Relaxed structures: Pt3Te4

In Pt3Te4, one Te atom in 16 (site 2 of 2) was replaced by Se or I. All runs used one cell of 28 atoms, in which the atoms and the lattice relaxed.

Pt3Te4 (R-3m), relaxed in r2SCAN+D3(BJ):
{"group": "R-3m", "cell": {"a": 3.993, "c": 35.857}, "sites": [["Pt", "3b", 0, 0, 0.5], ["Pt", "6c", 0, 0, 0.3537], ["Te", "6c", 0, 0, 0.0543], ["Te", "6c", 0, 0, 0.2052]]}

Pt3Te4 (R-3m), relaxed in rVV10:
{"group": "R-3m", "cell": {"a": 4.077, "c": 36.833}, "sites": [["Pt", "3b", 0, 0, 0.5], ["Pt", "6c", 0, 0, 0.3537], ["Te", "6c", 0, 0, 0.0543], ["Te", "6c", 0, 0, 0.205]]}

Se substituting for Te (site 2 of 2) in Pt3Te4 (R-3m), 1 in 16, relaxed in r2SCAN+D3(BJ):
{"group": "R3m", "cell": {"a": 7.953, "c": 35.836}, "sites": [["Pt", "3a", 0, 0, 0.3542], ["Pt", "3a", 0, 0, 0.4998], ["Pt", "3a", 0, 0, 0.6463], ["Pt", "9b", 0.0004, 0.5002, 0.354], ["Pt", "9b", 0.004, 0.502, 0.4994], ["Pt", "9b", 0.1668, 0.3335, 0.9796], ["Se", "3a", 0, 0, 0.7983], ["Te", "3a", 0, 0, 0.0548], ["Te", "3a", 0, 0, 0.2027], ["Te", "3a", 0, 0, 0.9455], ["Te", "9b", 0.0002, 0.5001, 0.9455], ["Te", "9b", 0.0003, 0.5001, 0.2052], ["Te", "9b", 0.1669, 0.3339, 0.3883], ["Te", "9b", 0.1672, 0.3344, 0.1275]]}

Se substituting for Te (site 2 of 2) in Pt3Te4 (R-3m), 1 in 16, relaxed in rVV10:
{"group": "R3m", "cell": {"a": 8.121, "c": 36.791}, "sites": [["Pt", "3a", 0, 0, 0.3542], ["Pt", "3a", 0, 0, 0.4998], ["Pt", "3a", 0, 0, 0.6463], ["Pt", "9b", 0.0005, 0.5002, 0.354], ["Pt", "9b", 0.0039, 0.5019, 0.4993], ["Pt", "9b", 0.1668, 0.3337, 0.9798], ["Se", "3a", 0, 0, 0.7981], ["Te", "3a", 0, 0, 0.0548], ["Te", "3a", 0, 0, 0.2027], ["Te", "3a", 0, 0, 0.9456], ["Te", "9b", 0, 0.5, 0.2049], ["Te", "9b", 0.0003, 0.5002, 0.9455], ["Te", "9b", 0.1672, 0.3343, 0.3884], ["Te", "9b", 0.1672, 0.3344, 0.1276]]}

I substituting for Te (site 2 of 2) in Pt3Te4 (R-3m), 1 in 16, relaxed in r2SCAN+D3(BJ):
{"group": "R3m", "cell": {"a": 7.989, "c": 36.083}, "sites": [["I", "3a", 0, 0, 0.7932], ["Pt", "3a", 0, 0, 0.3526], ["Pt", "3a", 0, 0, 0.501], ["Pt", "3a", 0, 0, 0.6459], ["Pt", "9b", 0.0007, 0.5003, 0.6457], ["Pt", "9b", 0.1669, 0.3337, 0.6866], ["Pt", "9b", 0.1693, 0.3386, 0.8347], ["Te", "3a", 0, 0, 0.0539], ["Te", "3a", 0, 0, 0.2055], ["Te", "3a", 0, 0, 0.9454], ["Te", "9b", 0.0002, 0.5001, 0.9453], ["Te", "9b", 0.0013, 0.5007, 0.2063], ["Te", "9b", 0.002, 0.501, 0.053], ["Te", "9b", 0.1669, 0.3338, 0.1291]]}

I substituting for Te (site 2 of 2) in Pt3Te4 (R-3m), 1 in 16, relaxed in rVV10:
{"group": "R3m", "cell": {"a": 8.156, "c": 37.032}, "sites": [["I", "3a", 0, 0, 0.2073], ["Pt", "3a", 0, 0, 0.3539], ["Pt", "3a", 0, 0, 0.4993], ["Pt", "3a", 0, 0, 0.6473], ["Pt", "9b", 0.0003, 0.5001, 0.6466], ["Pt", "9b", 0.0058, 0.5029, 0.4988], ["Pt", "9b", 0.167, 0.334, 0.6874], ["Te", "3a", 0, 0, 0.0544], ["Te", "3a", 0, 0, 0.7946], ["Te", "3a", 0, 0, 0.9458], ["Te", "9b", 0.0003, 0.5002, 0.2044], ["Te", "9b", 0.1668, 0.3336, 0.3879], ["Te", "9b", 0.1672, 0.3343, 0.1275], ["Te", "9b", 0.1677, 0.3353, 0.28]]}
